Monoclinic Lu2Sc3GaN6 from first principles

This crystal was modelled from Y2Sc3GaN6 (Pm; itself made from ScN by substitution) by replacing Y by Lu.

VASP relaxed the cell in HSE06, with PBE PAW potentials (N, Sc_sv, Ga_d, Lu), a 520 eV cutoff, Gaussian smearing of 0.02 eV, 25% exact exchange screened at 0.2 1/Å, and energies, forces and stresses corrected to twice the k-points along each axis by r2SCAN's change. A copy was also relaxed with r2SCAN (VASP).

Computing times, on virtual CPUs of a shared AMD EPYC server
Method | k-points | One run
HSE06 (VASP) | 3×5×2 | 30 min on 16 CPUs
r2SCAN (VASP) | 4×8×3 | 5.5 min on 2 CPUs
LAK (VASP) | 4×8×3 | 10 min on 1 CPU
mTASK (VASP) | 4×8×3 | 38 min on 1 CPU
B1WC (VASP) | 3×4×2 | 11 min on 16 CPUs
One run is the wall time to compute the 12-atom cell from scratch, at fixed geometry with those k-points, plus any analysis of its bands, orbitals and charges, which differs between methods. Semilocal runs correct the energies, forces and stresses of HSE06 (VASP) for a coarse k-mesh, and a single run's time leaves them out.

The HSE06 k-mesh is coarse, which can put its gap about 0.05 eV off.

data_Lu2Sc3GaN6
_symmetry_space_group_name_H-M 'Pm'
_symmetry_Int_Tables_number 6
_cell_length_a 5.607
_cell_length_b 3.215
_cell_length_c 7.857
_cell_angle_alpha 90
_cell_angle_beta 90.78
_cell_angle_gamma 90
loop_
_atom_site_label
_atom_site_fract_x
_atom_site_fract_y
_atom_site_fract_z
N1 0.6588 0 0.1499
N2 0.1612 0.5 0.1574
N3 0.0016 0 0.5081
N4 0.8406 0.5 0.8314
N5 0.5007 0.5 0.5093
N6 0.3416 0 0.8398
Sc1 0.999 0 0.9944
Sc2 0.1705 0.5 0.6731
Sc3 0.6675 0 0.6762
Ga1 0.496 0.5 0.9983
Lu1 0.3321 0 0.3305
Lu2 0.8303 0.5 0.3317

At 0 K, the machine-learned potential PET-OMAD-S finds no imaginary vibration in a supercell of 24 atoms.

Band gap (eV): HSE06 gives 1.27, r2SCAN gives 0.61
Formation energy (eV/atom): HSE06 gives −1.658, r2SCAN gives −1.780
Volume per atom (Å³): HSE06 gives 11.80, r2SCAN gives 11.82

In HSE06 the gap is direct; the valence edge is mainly N p; the conduction edge is mainly Sc d and Lu d. PBEsol in the program VASP disagrees on the band gap, giving 0.09 eV. Local-orbital PBEsol in the program SIESTA disagrees on the band gap, giving 0.10 eV.